Relaxed structures: Fe4Pt3Ni7

The amount of Li in Fe4Pt3Ni7 was varied, by putting it in place of one Ni atom (site 4 of 4) in cells of 28 and 14 atoms. In each cell the atoms and the lattice relaxed.

Fe4Pt3Ni7 (P4/mmm), spin-polarized, relaxed in AM05 (VASP):
{"group": "P4/mmm", "cell": {"a": 2.585, "c": 24.575}, "sites": [["Fe", "2g", 0, 0, 0.2958], ["Fe", "2g", 0, 0, 0.4319], ["Ni", "1d", 0.5, 0.5, 0.5], ["Ni", "2h", 0.5, 0.5, 0.0756], ["Ni", "2h", 0.5, 0.5, 0.228], ["Ni", "2h", 0.5, 0.5, 0.3638], ["Pt", "1a", 0, 0, 0], ["Pt", "2g", 0, 0, 0.1511]]}

Fe4Pt3Ni7 (P4/mmm), spin-polarized, relaxed in HSE06 (our DFT code) (doubtful):
{"group": "P4/mmm", "cell": {"a": 2.722, "c": 23.827}, "sites": [["Fe", "2g", 0, 0, 0.2942], ["Fe", "2g", 0, 0, 0.4314], ["Ni", "1d", 0.5, 0.5, 0.5], ["Ni", "2h", 0.5, 0.5, 0.0765], ["Ni", "2h", 0.5, 0.5, 0.2287], ["Ni", "2h", 0.5, 0.5, 0.3629], ["Pt", "1a", 0, 0, 0], ["Pt", "2g", 0, 0, 0.1526]]}

Li substituting for Ni (site 4 of 4) in Fe4Pt3Ni7 (P4/mmm), 7.14% Li, spin-polarized, relaxed in PBEsol (our DFT code):
{"group": "I4/mmm", "cell": {"a": 3.683, "c": 48.814}, "sites": [["Fe", "8g", 0, 0.5, 0.0341], ["Fe", "8g", 0, 0.5, 0.102], ["Li", "2b", 0, 0, 0.5], ["Ni", "2a", 0, 0, 0], ["Ni", "4e", 0, 0, 0.068], ["Ni", "4e", 0, 0, 0.1358], ["Ni", "4e", 0, 0, 0.2122], ["Ni", "4e", 0, 0, 0.2878], ["Ni", "4e", 0, 0, 0.3641], ["Ni", "4e", 0, 0, 0.4325], ["Pt", "4d", 0, 0.5, 0.25], ["Pt", "8g", 0, 0.5, 0.1744]]}

Li substituting for Ni (site 4 of 4) in Fe4Pt3Ni7 (P4/mmm), 14.3% Li, spin-polarized, relaxed in PBEsol (our DFT code):
14
Lattice="2.589 0 0 0 2.589 0 0 0 25.304" pbc="T T T"
Pt 0 0 0
Ni 1.294 1.294 1.863
Pt 0 0 3.725
Ni 1.294 1.294 5.623
Fe 0 0 7.294
Ni 1.294 1.294 8.977
Fe 0 0 10.627
Li 1.294 1.294 12.652
Fe 0 0 14.677
Ni 1.294 1.294 16.327
Fe 0 0 18.01
Ni 1.294 1.294 19.681
Pt 0 0 21.579
Ni 1.294 1.294 23.441

Li substituting for Ni (site 4 of 4) in Fe4Pt3Ni7 (P4/mmm), 14.3% Li, spin-polarized, relaxed in AM05 (VASP):
14
Lattice="2.5835 0 0 0 2.5835 0 0 0 25.3516" pbc="T T T"
Pt 0 0 0
Ni 1.292 1.292 1.859
Pt 0 0 3.717
Ni 1.292 1.292 5.608
Fe 0 0 7.28
Ni 1.292 1.292 8.96
Fe 0 0 10.611
Li 1.292 1.292 12.676
Fe 0 0 14.74
Ni 1.292 1.292 16.391
Fe 0 0 18.072
Ni 1.292 1.292 19.744
Pt 0 0 21.635
Ni 1.292 1.292 23.493

Li substituting for Ni (site 4 of 4) in Fe4Pt3Ni7 (P4/mmm), 14.3% Li, spin-polarized, relaxed in HSE06 (our DFT code) (doubtful):
14
Lattice="2.6868 0 0 0 2.6868 0 0 0 25.466" pbc="T T T"
Pt 0 0 0
Ni 1.343 1.343 1.85
Pt 0 0 3.689
Ni 1.343 1.343 5.525
Fe 0 0 7.135
Ni 1.343 1.343 8.732
Fe 0 0 10.477
Li 1.343 1.343 12.733
Fe 0 0 14.989
Ni 1.343 1.343 16.734
Fe 0 0 18.331
Ni 1.343 1.343 19.941
Pt 0 0 21.777
Ni 1.343 1.343 23.616
